Crystal record: Mn2Fe2CoNi3 (P4mm)

The starting structure is that of NiFe (P4/mmm), with 1/2 of the Fe replaced by Mn and 1/4 of the Ni replaced by Co in one ordered arrangement.

Method
We optimised the atoms and lattice with plane-wave PBEsol in VASP, keeping the symmetry. For comparison we relaxed it with the machine-learned potential PET-OMat-S.

Computing times, on virtual CPUs of a shared server
Method | k-points | Work | Runs | Total CPU time
PBEsol (VASP) | 14×14×3 | 5 cells of 8 atoms, relaxed | 32 | 5.6 h
PET-OMat-S | n/a | 5 cells of 8 atoms, relaxed, some with phonons and elastic constants | 73 | 0.5 min
This crystal was computed as one of a series. A total includes any relaxation, mostly from another method's geometry, and further runs for band edges, spin states, other properties or references, whose cells and meshes can differ.

The formation energy's elemental references include antiferromagnetic fcc Mn. The density of states is a broadened average over interpolated bands, and can be 20% or more from the value at the Fermi level itself. The spins were started parallel, and another order may lie lower.

Structure
The crystal is tetragonal (P4mm). Its primitive cell in extended XYZ format, in Å:
8
Lattice="-2.432 0 0 0 -2.432 0 0 0 14.13" pbc="T T T"
Mn 0 0 14.118
Mn 0 0 7.128
Fe 0 0 3.555
Fe 0 0 10.548
Co -1.216 -1.216 8.771
Ni -1.216 -1.216 1.753
Ni -1.216 -1.216 5.353
Ni -1.216 -1.216 12.358

Stability
At 0 K, PET-OMat-S finds no imaginary vibration at the zone centre.

Properties
Property | PBEsol | PET-OMat-S
Formation energy (eV/atom) | 0.005 | −0.009
Spin moment per atom (μB) | 1.01 | n/a
Volume per atom (Å³) | 10.45 | 11.12
Bulk modulus (GPa) | n/a | 119
Density of states at E_F (states/eV per atom) | 1.20 | n/a

It has no band gap in PBEsol, and the states at the Fermi level are mainly Mn d, Ni d and Fe d. In Quantum ESPRESSO, PBEsol converged to another spin state. The force field MEAM disagrees on the bulk modulus, giving 175 GPa. Local-orbital PBE in the program CP2K has no result, as it didn't converge within the allowed steps.